Relaxed structures: RuRhFe2P4

In RuRhFe2P4, a fraction x of the Fe atoms was replaced by Cr. Every composition used one cell of 8 atoms with 2 of these sites, and the atoms and the lattice relaxed.

RuRhFe2P4 (Pm), spin-polarized, relaxed in PBEsol:
{"group": "Pm", "cell": {"a": 5.224, "b": 3.184, "c": 5.848, "beta": 90.25}, "sites": [["Fe", "1a", 0.0004, 0, 0.9644], ["Fe", "1a", 0.5004, 0, 0.0369], ["P", "1a", 0.3126, 0, 0.6953], ["P", "1a", 0.8113, 0, 0.3057], ["P", "1b", 0.1921, 0.5, 0.157], ["P", "1b", 0.6849, 0.5, 0.839], ["Rh", "1b", 0.9961, 0.5, 0.5621], ["Ru", "1b", 0.4961, 0.5, 0.4395]]}

RuRhCr2P4 (Pm), spin-polarized, not the ground state, relaxed in r2SCAN (doubtful):
{"group": "Pm", "cell": {"a": 5.424, "b": 3.366, "c": 5.94, "beta": 90.11}, "sites": [["Cr", "1a", 0.4954, 0, 0.0455], ["Cr", "1a", 0.9955, 0, 0.9566], ["P", "1a", 0.3072, 0, 0.6756], ["P", "1a", 0.799, 0, 0.3263], ["P", "1b", 0.1979, 0.5, 0.1695], ["P", "1b", 0.6898, 0.5, 0.8281], ["Rh", "1b", 0.0049, 0.5, 0.5504], ["Ru", "1b", 0.5043, 0.5, 0.448]]}
